Relaxed structures: Ti3GaN

Films of Ti3GaN with (100) faces were cut to different thicknesses. Each has the bulk's composition, and bare surfaces. Indices refer to the conventional cell of the ordered crystal (P4/mbm). The in-plane lattice was held at the bulk's, and all atoms relaxed.

The (100) surface of Ti3GaN (P4/mbm), 5.7 Å film, relaxed in r2SCAN:
10
Lattice="5.6497 0 0 0 4.2798 0 0 0 18.1981" pbc="T T F"
Ti 3.932 2.14 6.74
Ti 0.076 0 7.716
Ga 2.899 0 7.737
N 5.571 2.14 7.666
Ti 1.647 2.14 8.713
Ti 4.472 2.14 9.485
Ga 0.074 0 10.461
Ti 2.901 0 10.482
N 2.746 2.14 10.532
Ti 1.107 2.14 11.458

The (100) surface of Ti3GaN (P4/mbm), 5.7 Å film, relaxed in PBEsol:
10
Lattice="5.6565 0 0 0 4.1819 0 0 0 18.1981" pbc="T T F"
Ti 3.922 2.091 6.71
Ti 0.084 0 7.611
N 5.588 2.091 7.598
Ga 2.956 0 7.87
Ti 1.59 2.091 8.796
Ti 4.418 2.091 9.402
Ga 0.128 0 10.328
Ti 2.912 0 10.587
N 2.76 2.091 10.601
Ti 1.094 2.091 11.488

The (100) surface of Ti3GaN (P4/mbm), 8.5 Å film, relaxed in r2SCAN:
15
Lattice="5.6497 0 0 0 4.2798 0 0 0 21.0246" pbc="T T F"
Ti 4.071 2.14 6.693
N 0.06 2.14 7.58
Ti 0.2 0 7.783
Ga 3.018 0 7.76
Ti 1.671 2.14 8.796
Ti 4.479 2.14 9.335
Ga 0 0 10.512
Ti 2.825 0 10.512
N 2.825 2.14 10.512
Ti 1.171 2.14 11.69
Ti 3.979 2.14 12.229
Ti 5.449 0 13.241
Ga 2.632 0 13.265
N 5.589 2.14 13.444
Ti 1.578 2.14 14.331

The (100) surface of Ti3GaN (P4/mbm), 8.5 Å film, relaxed in PBEsol:
15
Lattice="5.6565 0 0 0 4.1819 0 0 0 21.0246" pbc="T T F"
Ti 4.1 2.091 6.661
N 0.083 2.091 7.557
Ti 0.169 0 7.779
Ga 3.034 0 7.789
Ti 1.639 2.091 8.841
Ti 4.452 2.091 9.288
Ga 0 0 10.512
Ti 2.828 0 10.512
N 2.828 2.091 10.512
Ti 1.205 2.091 11.737
Ti 4.018 2.091 12.184
Ga 2.623 0 13.236
Ti 5.487 0 13.246
N 5.573 2.091 13.468
Ti 1.557 2.091 14.364

The (100) surface of Ti3GaN (P4/mbm), 11.3 Å film, relaxed in r2SCAN:
20
Lattice="5.6497 0 0 0 4.2798 0 0 0 23.8512" pbc="T T F"
Ti 4.007 2.14 6.701
N 0.007 2.14 7.574
Ti 0.14 0 7.757
Ga 2.972 0 7.791
Ti 1.618 2.14 8.792
Ti 4.434 2.14 9.344
Ga 5.612 0 10.482
N 2.763 2.14 10.49
Ti 2.752 0 10.6
Ti 1.119 2.14 11.683
Ti 3.944 2.14 12.168
Ti 5.577 0 13.251
Ga 2.787 0 13.369
N 5.588 2.14 13.361
Ti 1.609 2.14 14.507
Ti 4.443 2.14 15.059
Ga 0.148 0 16.06
Ti 2.965 0 16.094
N 2.832 2.14 16.277
Ti 1.182 2.14 17.151

The (100) surface of Ti3GaN (P4/mbm), 11.3 Å film, relaxed in PBEsol:
20
Lattice="5.6565 0 0 0 4.1819 0 0 0 23.8512" pbc="T T F"
Ti 4.017 2.091 6.685
N 0.023 2.091 7.556
Ti 0.116 0 7.738
Ga 2.988 0 7.834
Ti 1.593 2.091 8.83
Ti 4.414 2.091 9.309
Ga 5.629 0 10.463
N 2.771 2.091 10.493
Ti 2.757 0 10.614
Ti 1.146 2.091 11.713
Ti 3.974 2.091 12.138
Ti 5.585 0 13.237
Ga 2.8 0 13.388
N 5.599 2.091 13.358
Ti 1.586 2.091 14.543
Ti 4.421 2.091 15.021
Ga 0.16 0 16.017
Ti 2.944 0 16.113
N 2.851 2.091 16.295
Ti 1.189 2.091 17.166
